Relaxed structures: ScZr3Si4

Films of ScZr3Si4 with (100) faces were cut to different thicknesses. Each has the bulk's composition, and bare surfaces. Indices refer to the conventional cell of the ordered crystal (Imm2). The in-plane lattice was held at the bulk's, and all atoms relaxed.

The (100) surface of ScZr3Si4 (Imm2), 3.8 Å film, relaxed in PBE (Quantum ESPRESSO):
16
Lattice="9.9641 0 0 0 7.5006 0 0 0 14.9027" pbc="T T F"
Si 4.213 0 6.14
Si 5.768 1.842 6.42
Si 5.768 5.659 6.42
Sc 1.396 3.75 6.539
Si 4.184 3.75 6.588
Zr 1.472 0 6.67
Zr 8.528 2.075 6.689
Zr 8.528 5.426 6.689
Zr 3.546 1.675 8.214
Zr 6.454 3.75 8.232
Zr 3.546 5.825 8.214
Si 9.166 0 8.315
Sc 6.378 0 8.364
Si 0.786 1.908 8.483
Si 0.786 5.592 8.483
Si 9.195 3.75 8.762

The (100) surface of ScZr3Si4 (Imm2), 5.7 Å film, relaxed in PBE (Quantum ESPRESSO):
24
Lattice="9.9641 0 0 0 7.5006 0 0 0 16.8055" pbc="T T F"
Si 4.165 0 6.395
Si 5.75 1.875 6.385
Si 4.272 3.75 6.394
Si 5.75 5.626 6.385
Sc 1.436 3.75 6.541
Zr 1.387 0 6.61
Zr 8.529 1.879 6.616
Zr 8.529 5.621 6.616
Sc 6.401 0 8.403
Si 9.165 0 8.403
Si 0.808 1.889 8.403
Zr 3.568 1.862 8.403
Zr 6.442 3.75 8.403
Si 9.171 3.75 8.403
Si 0.808 5.612 8.403
Zr 3.568 5.638 8.403
Zr 1.387 0 10.195
Zr 8.529 1.879 10.189
Zr 8.529 5.621 10.189
Sc 1.436 3.75 10.265
Si 4.165 0 10.41
Si 5.75 1.875 10.421
Si 4.272 3.75 10.412
Si 5.75 5.626 10.421

The (100) surface of ScZr3Si4 (Imm2), 7.6 Å film, relaxed in PBE (Quantum ESPRESSO):
32
Lattice="9.9641 0 0 0 7.5006 0 0 0 18.7082" pbc="T T F"
Si 4.179 0 6.341
Si 5.745 1.868 6.339
Si 4.27 3.75 6.335
Si 5.745 5.633 6.339
Sc 1.43 3.75 6.549
Zr 1.383 0 6.646
Zr 8.527 1.844 6.653
Zr 8.527 5.656 6.653
Sc 6.417 0 8.361
Si 0.807 1.887 8.431
Zr 3.567 1.854 8.367
Zr 6.409 3.75 8.381
Si 9.154 3.75 8.431
Si 0.807 5.613 8.431
Zr 3.567 5.646 8.367
Si 9.179 0 8.476
Si 4.197 3.75 10.232
Zr 1.427 0 10.327
Si 4.172 0 10.277
Si 5.789 1.863 10.277
Zr 8.549 1.896 10.341
Sc 1.435 3.75 10.348
Si 5.789 5.637 10.277
Zr 8.549 5.605 10.341
Zr 3.544 1.906 12.056
Zr 6.365 3.75 12.063
Zr 3.544 5.594 12.056
Sc 6.412 0 12.159
Si 9.252 0 12.373
Si 0.763 1.882 12.369
Si 9.161 3.75 12.367
Si 0.763 5.618 12.369

The (100) surface of ScZr3Si4 (Imm2), 9.5 Å film, relaxed in PBE (Quantum ESPRESSO):
40
Lattice="9.9641 0 0 0 7.5006 0 0 0 20.611" pbc="T T F"
Si 4.17 0 6.379
Si 5.75 1.873 6.36
Si 4.26 3.75 6.357
Si 5.75 5.628 6.36
Sc 1.438 3.75 6.515
Zr 1.4 0 6.609
Zr 8.517 1.849 6.606
Zr 8.517 5.651 6.606
Sc 6.412 0 8.378
Si 9.178 0 8.422
Si 0.806 1.89 8.395
Zr 3.569 1.867 8.393
Zr 6.407 3.75 8.4
Si 9.15 3.75 8.381
Si 0.806 5.611 8.395
Zr 3.569 5.634 8.393
Zr 1.415 0 10.305
Si 4.171 0 10.305
Si 5.785 1.87 10.305
Zr 8.549 1.896 10.305
Sc 1.441 3.75 10.305
Si 4.191 3.75 10.305
Si 5.785 5.63 10.305
Zr 8.549 5.605 10.305
Sc 6.412 0 12.233
Si 9.178 0 12.189
Si 0.806 1.89 12.216
Zr 3.569 1.867 12.218
Zr 6.407 3.75 12.211
Si 9.15 3.75 12.23
Si 0.806 5.611 12.216
Zr 3.569 5.634 12.218
Zr 1.4 0 14.002
Zr 8.517 1.849 14.005
Zr 8.517 5.651 14.005
Sc 1.438 3.75 14.096
Si 4.17 0 14.232
Si 5.75 1.873 14.251
Si 4.26 3.75 14.254
Si 5.75 5.628 14.251
